Orthorhombic Hf2VRu3As3 from first principles

The starting structure is that of HfRuAs (Ima2), with the Hf on one of its sites replaced by V.

VASP relaxed the atoms and the lattice in PBE, with PBE PAW potentials (V_pv, As, Ru_pv, Hf_pv), a 520 eV cutoff, Gaussian smearing of 0.1 eV and 5×5×5 k-points along the computed cell's own vectors. The spins are collinear and spin–orbit coupling is left out, so no moment has an orbital part. An atom's moment is the part within a sphere round it, so the atoms' moments needn't add up to the cell's. In a test, such moments on V to Ni lay typically 0.2 to 0.4 μB from measured ordered moments. In a test, a search of spin orders like the one below ended with antiparallel spins for three in four known antiferromagnets, and with parallel ones for seven in eight ferromagnets.

Computing times, on virtual CPUs of a shared Intel Xeon server
Method | k-points | Work | Runs | Total CPU time
PBE (VASP) | 5×5×5 | 1 cell of 18 atoms, relaxed | 4 | 3.7 h
A total includes any relaxation, mostly from another method's geometry, and further runs for band edges, spin states, other properties or references, whose cells and meshes can differ.

The PBE formation energy is against the pure elements, each relaxed by the same method, and has no fitted corrections. In a test on known compounds, such values lay typically 0.05 eV per atom from measured enthalpies, and over 0.18 in one case of ten. It doesn't show whether the crystal is stable against other compounds.

Property | Method and value
Net spin moment of the 18-atom cell | PBE gives 2.82 μB
Formation energy | PBE gives −0.615 eV/atom
Volume | PBE gives 15.75 Å³ per atom

In PBE the state given has parallel spins, and no gap or one of under 0.1 eV. Its spins started with sizes of 2.5 μB on V. The crystal was first relaxed from a start with parallel spins, and one other pattern of signs was then tried at that geometry. The first state is the one given. The other had antiparallel spins that cancel, and lay 12 meV per atom of V above it. An order that wasn't tried may lie lower. The relaxation kept the symmetry of the atoms and their starting spins. Any distortions of under 0.02 Å were then averaged out.

The crystal is orthorhombic, Ima2 (No. 46), with a = 7.560 Å, b = 11.138 Å, c = 6.734 Å. These and the sites are of the conventional cell, and the computed one has 18 atoms.

Element | Site | Position | Spin moment in PBE (μB)
V | 4b | 3/4, 0.0038, 0.1664 | 1.27
As | 4b | 1/4, 0.5277, 0.2697 | −0.01
As | 8c | 0.0051, 0.1552, 0.2393 | −0.02
Ru | 4a | 0, 0, 0.5084 | 0.11
Ru | 8c | 0.0295, 0.3720, 0.3686 | 0.02
Hf | 4b | 1/4, 0.7173, 0.0191 | −0.02
Hf | 4b | 1/4, 0.3073, 0.0409 | −0.04